Relaxed structures: NbWV2S8

In NbWV2S8, one Nb atom in 4 was replaced by Y or Ta. All runs used one cell of 48 atoms, in which the atoms and the lattice relaxed.

NbWV2S8 (P3m1), spin-polarized, relaxed in HSE06+D3(BJ):
{"group": "P3m1", "cell": {"a": 3.16, "c": 23.532}, "sites": [["Nb", "1c", "2/3", "1/3", 0.8763], ["S", "1a", 0, 0, 0.3117], ["S", "1a", 0, 0, 0.4358], ["S", "1a", 0, 0, 0.8085], ["S", "1a", 0, 0, 0.9442], ["S", "1c", "2/3", "1/3", 0.0647], ["S", "1c", "2/3", "1/3", 0.1888], ["S", "1c", "2/3", "1/3", 0.5574], ["S", "1c", "2/3", "1/3", 0.6889], ["V", "1a", 0, 0, 0.1267], ["V", "1c", "2/3", "1/3", 0.3738], ["W", "1a", 0, 0, 0.6232]]}

Y substituting for Nb in NbWV2S8 (P3m1), 1 in 4, spin-polarized, relaxed in r2SCAN+D3(BJ):
{"group": "P3m1", "cell": {"a": 6.487, "c": 24.331}, "sites": [["Nb", "3d", 0.017, 0.5085, 0.8768], ["S", "1a", 0, 0, 0.0677], ["S", "1a", 0, 0, 0.1878], ["S", "1a", 0, 0, 0.5591], ["S", "1a", 0, 0, 0.6852], ["S", "1c", "2/3", "1/3", 0.3134], ["S", "1c", "2/3", "1/3", 0.4334], ["S", "1c", "2/3", "1/3", 0.8138], ["S", "1c", "2/3", "1/3", 0.9396], ["S", "3d", 0, 0.5, 0.1878], ["S", "3d", 0.0001, 0.5001, 0.5591], ["S", "3d", 0.1667, 0.3333, 0.4334], ["S", "3d", 0.1667, 0.3333, 0.3134], ["S", "3d", 0.1758, 0.3515, 0.9448], ["S", "3d", 0.176, 0.352, 0.8085], ["S", "3d", 0.5002, 0.0003, 0.0678], ["S", "3d", 0.5002, 0.0004, 0.6852], ["V", "1a", 0, 0, 0.3734], ["V", "1c", "2/3", "1/3", 0.1279], ["V", "3d", 0.1667, 0.3334, 0.1278], ["V", "3d", 0.5, 0, 0.3734], ["W", "1c", "2/3", "1/3", 0.622], ["W", "3d", 0.1667, 0.3333, 0.6221], ["Y", "1a", 0, 0, 0.8766]]}

Y substituting for Nb in NbWV2S8 (P3m1), 1 in 4, spin-polarized, relaxed in rVV10:
{"group": "P3m1", "cell": {"a": 6.571, "c": 24.407}, "sites": [["Nb", "3d", 0.0153, 0.5077, 0.8771], ["S", "1a", 0, 0, 0.0678], ["S", "1a", 0, 0, 0.1888], ["S", "1a", 0, 0, 0.5579], ["S", "1a", 0, 0, 0.6856], ["S", "1c", "2/3", "1/3", 0.3125], ["S", "1c", "2/3", "1/3", 0.4335], ["S", "1c", "2/3", "1/3", 0.8133], ["S", "1c", "2/3", "1/3", 0.9407], ["S", "3d", 0.0001, 0.5001, 0.1889], ["S", "3d", 0.0002, 0.5001, 0.5578], ["S", "3d", 0.1667, 0.3333, 0.4335], ["S", "3d", 0.1667, 0.3333, 0.3125], ["S", "3d", 0.1758, 0.3515, 0.9457], ["S", "3d", 0.1759, 0.3518, 0.8082], ["S", "3d", 0.5002, 0.0004, 0.6855], ["S", "3d", 0.5003, 0.0005, 0.0679], ["V", "1a", 0, 0, 0.3729], ["V", "1c", "2/3", "1/3", 0.1286], ["V", "3d", 0.1668, 0.3336, 0.1284], ["V", "3d", 0.5, 0, 0.3728], ["W", "1c", "2/3", "1/3", 0.6216], ["W", "3d", 0.1667, 0.3333, 0.6217], ["Y", "1a", 0, 0, 0.877]]}

Y substituting for Nb in NbWV2S8 (P3m1), 1 in 4, spin-polarized, relaxed in HSE06+D3(BJ):
{"group": "P3m1", "cell": {"a": 6.384, "c": 23.511}, "sites": [["Nb", "3d", 0.0173, 0.5087, 0.8766], ["S", "1a", 0, 0, 0.0659], ["S", "1a", 0, 0, 0.1893], ["S", "1a", 0, 0, 0.5569], ["S", "1a", 0, 0, 0.6875], ["S", "1c", "2/3", "1/3", 0.3121], ["S", "1c", "2/3", "1/3", 0.4355], ["S", "1c", "2/3", "1/3", 0.8116], ["S", "1c", "2/3", "1/3", 0.9414], ["S", "3d", 0, 0.5, 0.1894], ["S", "3d", 0.0002, 0.5001, 0.5569], ["S", "3d", 0.1666, 0.3333, 0.4355], ["S", "3d", "1/6", 0.3333, 0.3121], ["S", "3d", 0.1756, 0.3512, 0.9467], ["S", "3d", 0.1764, 0.3527, 0.806], ["S", "3d", 0.5003, 0.0005, 0.0659], ["S", "3d", 0.5003, 0.0005, 0.6874], ["V", "1a", 0, 0, 0.3738], ["V", "1c", "2/3", "1/3", 0.1277], ["V", "3d", 0, 0.5, 0.3738], ["V", "3d", 0.1667, 0.3335, 0.1276], ["W", "1c", "2/3", "1/3", 0.6221], ["W", "3d", 0.1667, 0.3333, 0.6222], ["Y", "1a", 0, 0, 0.8758]]}

Ta substituting for Nb in NbWV2S8 (P3m1), 1 in 4, spin-polarized, relaxed in r2SCAN+D3(BJ):
{"group": "P3m1", "cell": {"a": 6.427, "c": 24.315}, "sites": [["Nb", "3d", 0.5004, 0.0007, 0.877], ["S", "1a", 0, 0, 0.0666], ["S", "1a", 0, 0, 0.1872], ["S", "1a", 0, 0, 0.5595], ["S", "1a", 0, 0, 0.6865], ["S", "1c", "2/3", "1/3", 0.3129], ["S", "1c", "2/3", "1/3", 0.4336], ["S", "1c", "2/3", "1/3", 0.8111], ["S", "1c", "2/3", "1/3", 0.9427], ["S", "3d", 0, 0.5, 0.6865], ["S", "3d", 0.0001, 0.5, 0.0665], ["S", "3d", 0.1659, 0.3319, 0.9424], ["S", "3d", 0.166, 0.3319, 0.8114], ["S", "3d", 0.1667, 0.3333, 0.4336], ["S", "3d", 0.1667, 0.3333, 0.3129], ["S", "3d", 0.5, 0, 0.5595], ["S", "3d", 0.5, 0, 0.1872], ["Ta", "1a", 0, 0, 0.877], ["V", "1a", 0, 0, 0.3733], ["V", "1c", "2/3", "1/3", 0.1268], ["V", "3d", 0.1667, 0.3333, 0.1268], ["V", "3d", 0.5, 0, 0.3733], ["W", "1c", "2/3", "1/3", 0.623], ["W", "3d", 0.1667, 0.3333, 0.623]]}

Ta substituting for Nb in NbWV2S8 (P3m1), 1 in 4, spin-polarized, relaxed in rVV10:
{"group": "P3m1", "cell": {"a": 6.51, "c": 24.418}, "sites": [["Nb", "3d", 0.5016, 0.0033, 0.8771], ["S", "1a", 0, 0, 0.0667], ["S", "1a", 0, 0, 0.1882], ["S", "1a", 0, 0, 0.5583], ["S", "1a", 0, 0, 0.6868], ["S", "1c", "2/3", "1/3", 0.3122], ["S", "1c", "2/3", "1/3", 0.4338], ["S", "1c", "2/3", "1/3", 0.8102], ["S", "1c", "2/3", "1/3", 0.9437], ["S", "3d", 0, 0.5, 0.6868], ["S", "3d", 0.0001, 0.5, 0.0667], ["S", "3d", 0.1664, 0.3327, 0.9429], ["S", "3d", 0.1664, 0.3328, 0.8111], ["S", "3d", 0.1667, 0.3333, 0.4338], ["S", "3d", 0.1667, 0.3333, 0.3122], ["S", "3d", 0.5, 0, 0.1882], ["S", "3d", 0.5, 0, 0.5583], ["Ta", "1a", 0, 0, 0.8771], ["V", "1a", 0, 0, 0.3729], ["V", "1c", "2/3", "1/3", 0.1275], ["V", "3d", 0.1666, 0.3333, 0.1275], ["V", "3d", 0.5, 0, 0.3729], ["W", "1c", "2/3", "1/3", 0.6225], ["W", "3d", 0.1667, 0.3333, 0.6225]]}

Ta substituting for Nb in NbWV2S8 (P3m1), 1 in 4, spin-polarized, relaxed in HSE06+D3(BJ):
{"group": "P3m1", "cell": {"a": 6.319, "c": 23.519}, "sites": [["Nb", "3d", 0.5005, 0.001, 0.8765], ["S", "1a", 0, 0, 0.0645], ["S", "1a", 0, 0, 0.1887], ["S", "1a", 0, 0, 0.5574], ["S", "1a", 0, 0, 0.6889], ["S", "1c", "2/3", "1/3", 0.3117], ["S", "1c", "2/3", "1/3", 0.4358], ["S", "1c", "2/3", "1/3", 0.8084], ["S", "1c", "2/3", "1/3", 0.9444], ["S", "3d", 0, 0.5, 0.5574], ["S", "3d", 0.0002, 0.5001, 0.1887], ["S", "3d", "1/6", 0.3333, 0.3117], ["S", "3d", 0.1667, 0.3333, 0.4358], ["S", "3d", 0.1668, 0.3336, 0.8086], ["S", "3d", 0.1668, 0.3337, 0.9442], ["S", "3d", 0.5, 0.0001, 0.6889], ["S", "3d", 0.5001, 0.0002, 0.0646], ["Ta", "1a", 0, 0, 0.8764], ["V", "1a", 0, 0, 0.3738], ["V", "1c", "2/3", "1/3", 0.1267], ["V", "3d", 0.1666, 0.3331, 0.1266], ["V", "3d", 0.5, 0, 0.3738], ["W", "1c", "2/3", "1/3", 0.6231], ["W", "3d", 0.1667, 0.3333, 0.6232]]}
